Zn6S4SeTe (P3m1)

The starting structure is that of ZnS (P6_3mc), with 1/6 of the S replaced by Te and 1/6 of the S replaced by Se in one ordered arrangement.

Structure relaxed by r2SCAN in our DFT code. Also run on that structure: G0W0@HSE06 (VASP).

Computing times, on virtual CPUs of a shared AMD EPYC server
Method | k-points | One run
r2SCAN (our DFT code) | 7×7×1 | 44 s on 1 CPU
r2SCAN+D4 (our DFT code) | 7×7×1 | 23 s on 1 CPU
MS-PBEl (VASP) | 7×7×1 | not given
LC-ωPBE (VASP) | 4×4×1 | not given
HSE06 (VASP) | 4×4×1 | not given
G0W0@HSE06 (VASP) | 3×3×1 | not given
One run is the wall time to compute the 12-atom cell from scratch, at fixed geometry with those k-points, plus any analysis of its bands, orbitals and charges, which differs between methods.

The G0W0@HSE06 gap is rough, as its basis and k-mesh aren't fully converged. Spin-orbit coupling is left out of the properties listed below, though the crystal holds Te. The formation energy's elemental references include the S8 molecule. For the thermal conductivity, force constants were fitted to randomly displaced supercells, with k-meshes of their own, for the phonons' Boltzmann equation with three-phonon, four-phonon and isotope scattering. The crystal is perfect, ordered and at its 0 K volume, and conduction and scattering by electrons are left out. With r2SCAN or PBEsol, half of about 90 measured crystals came within a fifth and nine in ten within a factor of 2, not counting the softest and most anharmonic, for which no value is given. A random alloy can conduct several times less than an ordered one, and tens of times less if its masses differ widely. A learned potential lacks long-range dipole forces, and is typically 10 to 25% from DFT.

Property | r2SCAN | G0W0@HSE06
Band gap (eV) | 0.69 | 1.68
Formation energy (eV/atom) | −0.853 | n/a
Volume per atom (Å³) | 21.49 | n/a
Mean lattice thermal conductivity at 300 K (W/(m K)) | 10.52 | n/a

In r2SCAN the gap is direct; the valence edge is mainly Te p; the conduction edge is mainly Zn s and S s. LC-ωPBE typically makes a semiconductor's gap 4.5 eV too wide. The hybrid LC-ωPBE in the program VASP disagrees on the band gap, giving 5.89 eV. The machine-learned potential PET-OMat-S disagrees on the mean lattice thermal conductivity at 300 K, giving 7.05 W/(m K).

At 0 K, r2SCAN finds no imaginary vibration at the zone centre.

The crystal is trigonal (P3m1). Its primitive cell in fractional coordinates:
a, b, c = 3.929, 3.929, 19.295 Å; α, β, γ = 90°, 90°, 120°
S 0.6667 0.3333 0.4466
S 0.6667 0.3333 0.7995
S 0.3333 0.6667 0.2883
S 0 0 0.1299
Zn 0.3333 0.6667 0.8363
Zn 0.6667 0.3333 0.3254
Zn 0.6667 0.3333 0.6798
Zn 0.3333 0.6667 0.1671
Zn 0 0 0.4839
Zn 0 0 0.0089
Se 0.3333 0.6667 0.9635
Te 0 0 0.6206